Relaxed structures: SrNiGe3

Films of SrNiGe3 with (100) faces were cut to different thicknesses. Each has the bulk's composition, and bare surfaces. The in-plane lattice was held at the bulk's, and all atoms relaxed.

SrNiGe3 (I4mm), relaxed in r2SCAN+rVV10:
{"group": "I4mm", "cell": {"a": 4.344, "c": 9.936}, "sites": [["Ge", "2a", 0, 0, 0.5868], ["Ge", "4b", 0, 0.5, 0.2498], ["Ni", "2a", 0, 0, 0.3498], ["Sr", "2a", 0, 0, 0.0008]]}

The (100) surface of SrNiGe3 (I4mm), 4.3 Å film, relaxed in r2SCAN:
10
Lattice="9.9751 0 0 0 4.3625 0 0 0 15.165" pbc="T T F"
Ge 2.371 0 6.201
Sr 5.035 2.181 6.291
Ge 0.832 2.181 6.53
Ge 7.588 0 6.582
Ni 8.484 2.181 6.918
Ni 3.497 0 8.247
Ge 5.819 0 8.635
Ge 2.601 2.181 8.583
Sr 0.047 0 8.874
Ge 7.359 2.181 8.964

The (100) surface of SrNiGe3 (I4mm), 4.3 Å film, relaxed in PBEsol:
10
Lattice="9.909 0 0 0 4.33 0 0 0 15.165" pbc="T T F"
Ge 2.353 0 6.175
Sr 5.017 2.165 6.316
Ge 0.807 2.165 6.494
Ge 7.545 0 6.618
Ni 8.427 2.165 6.945
Ni 3.472 0 8.22
Ge 2.591 2.165 8.547
Ge 5.762 0 8.671
Sr 0.063 0 8.849
Ge 7.307 2.165 8.99

The (100) surface of SrNiGe3 (I4mm), 4.3 Å film, relaxed in r2SCAN+rVV10:
10
Lattice="9.9371 0 0 0 4.3444 0 0 0 15.165" pbc="T T F"
Ge 2.361 0 6.197
Sr 5.014 2.172 6.287
Ge 0.828 2.172 6.526
Ge 7.564 0 6.578
Ni 8.451 2.172 6.922
Ni 3.483 0 8.243
Ge 5.796 0 8.639
Ge 2.595 2.172 8.587
Sr 0.045 0 8.878
Ge 7.329 2.172 8.968

The (100) surface of SrNiGe3 (I4mm), 6.5 Å film, relaxed in r2SCAN:
15
Lattice="9.9751 0 0 0 4.3625 0 0 0 17.33" pbc="T T F"
Ge 2.473 0 6.422
Ge 7.599 0 6.402
Ge 0.908 2.181 6.447
Sr 4.962 2.181 6.433
Ni 8.513 2.181 6.654
Ni 3.434 0 8.665
Ge 5.819 0 8.665
Sr 9.959 0 8.665
Ge 2.394 2.181 8.665
Ge 7.402 2.181 8.665
Ni 8.513 2.181 10.676
Ge 2.473 0 10.908
Ge 7.599 0 10.928
Ge 0.908 2.181 10.883
Sr 4.962 2.181 10.897

The (100) surface of SrNiGe3 (I4mm), 6.5 Å film, relaxed in PBEsol:
15
Lattice="9.909 0 0 0 4.33 0 0 0 17.33" pbc="T T F"
Ge 2.463 0 6.442
Ge 7.544 0 6.406
Ge 0.884 2.165 6.451
Sr 4.93 2.165 6.467
Ni 8.453 2.165 6.643
Ni 3.421 0 8.665
Ge 5.788 0 8.665
Sr 9.894 0 8.665
Ge 2.374 2.165 8.665
Ge 7.376 2.165 8.665
Ni 8.453 2.165 10.687
Ge 2.463 0 10.888
Ge 7.544 0 10.924
Ge 0.884 2.165 10.879
Sr 4.93 2.165 10.863

The (100) surface of SrNiGe3 (I4mm), 6.5 Å film, relaxed in r2SCAN+rVV10:
15
Lattice="9.9371 0 0 0 4.3444 0 0 0 17.33" pbc="T T F"
Ge 2.466 0 6.425
Ge 7.569 0 6.405
Ge 0.903 2.172 6.45
Sr 4.942 2.172 6.435
Ni 8.482 2.172 6.656
Ni 3.422 0 8.665
Ge 5.796 0 8.665
Sr 9.922 0 8.665
Ge 2.386 2.172 8.665
Ge 7.374 2.172 8.665
Ni 8.482 2.172 10.674
Ge 2.466 0 10.905
Ge 7.569 0 10.925
Ge 0.903 2.172 10.88
Sr 4.942 2.172 10.895

The (100) surface of SrNiGe3 (I4mm), 8.7 Å film, relaxed in r2SCAN:
20
Lattice="9.9751 0 0 0 4.3625 0 0 0 19.495" pbc="T T F"
Ge 2.472 0 6.395
Ge 0.9 2.181 6.446
Sr 4.99 2.181 6.397
Ge 7.56 0 6.48
Ni 8.534 2.181 6.709
Ni 3.461 0 8.61
Ge 5.843 0 8.581
Ge 2.445 2.181 8.589
Sr 9.962 0 8.702
Ge 7.441 2.181 8.713
Ge 2.453 0 10.782
Sr 4.975 2.181 10.793
Ge 7.432 0 10.906
Ge 0.855 2.181 10.914
Ni 8.448 2.181 10.885
Ni 3.546 0 12.786
Ge 5.888 0 13.049
Ge 2.573 2.181 13.015
Sr 0.003 0 13.098
Ge 7.459 2.181 13.1

The (100) surface of SrNiGe3 (I4mm), 8.7 Å film, relaxed in PBEsol:
20
Lattice="9.909 0 0 0 4.33 0 0 0 19.495" pbc="T T F"
Ge 2.457 0 6.418
Sr 4.96 2.165 6.448
Ge 7.518 0 6.497
Ge 0.881 2.165 6.452
Ni 8.474 2.165 6.711
Ni 3.442 0 8.618
Ge 5.799 0 8.597
Ge 2.426 2.165 8.601
Sr 9.898 0 8.707
Ge 7.398 2.165 8.721
Ge 2.443 0 10.774
Sr 4.944 2.165 10.788
Ge 7.38 0 10.894
Ge 0.844 2.165 10.898
Ni 8.397 2.165 10.877
Ni 3.519 0 12.784
Sr 0.006 0 13.047
Ge 5.835 0 13.043
Ge 2.564 2.165 12.998
Ge 7.412 2.165 13.077

The (100) surface of SrNiGe3 (I4mm), 8.7 Å film, relaxed in r2SCAN+rVV10:
20
Lattice="9.9371 0 0 0 4.3444 0 0 0 19.495" pbc="T T F"
Ge 2.465 0 6.401
Sr 4.97 2.172 6.403
Ge 7.532 0 6.483
Ge 0.898 2.172 6.453
Ni 8.502 2.172 6.714
Ni 3.448 0 8.616
Ge 5.818 0 8.585
Ge 2.435 2.172 8.597
Sr 9.924 0 8.704
Ge 7.412 2.172 8.715
Ge 2.444 0 10.78
Sr 4.956 2.172 10.791
Ge 7.404 0 10.898
Ge 0.849 2.172 10.91
Ni 8.416 2.172 10.879
Ni 3.534 0 12.781
Ge 5.867 0 13.042
Ge 2.564 2.172 13.012
Sr 0.001 0 13.092
Ge 7.433 2.172 13.094
